Computed properties of SnCuO2 (Cm)

This crystal was modelled from SnGeO2 (Cm; itself made from SnO by substitution) by replacing Ge by Cu.

Structure relaxed by rVV10 in our DFT code.

Computing times, on virtual CPUs of a shared Intel Xeon (Granite Rapids) server
Method | k-points | One run
rVV10 (our DFT code) | 11×11×3 | 3.3 min on 2 CPUs
r2SCAN+rVV10 (our DFT code) | 11×11×3 | 4.4 min on 1 CPU
One run is the wall time to compute the 8-atom cell from scratch, at fixed geometry with those k-points, plus any analysis of its bands, orbitals and charges, which differs between methods.

The cell's proportions changed by 50% as it relaxed. The density of states is a broadened average over interpolated bands, and can be 20% or more from the value at the Fermi level itself. The geometry comes from the rVV10 functional, which tends to make lattice constants too large, by up to about 3%.

The crystal is monoclinic (Cm). Its primitive cell in POSCAR format:
SnCuO2
1.0
3.0163 -2.1096 -0.1308
3.0163 2.1096 -0.1308
-0.5481 0 9.7126
O Cu Sn
4 2 2
Direct
0.3906 0.3906 0.0816
0.5214 0.5214 0.4731
0.9928 0.9928 0.2571
0.9765 0.9765 0.6465
0.9986 0.9986 0.455
0.4758 0.4758 0.2739
0.0215 0.0215 0.0318
0.6229 0.6229 0.698

Property | rVV10
Formation energy (eV/atom) | −0.930
Volume per atom (Å³) | 15.41
Density of states at E_F (states/eV per atom) | 0.27

It has no band gap in rVV10, and the states at the Fermi level are mainly O p and Cu d. Local-orbital LDA in the program CP2K disagrees on the volume per atom, giving 13.73 Å³.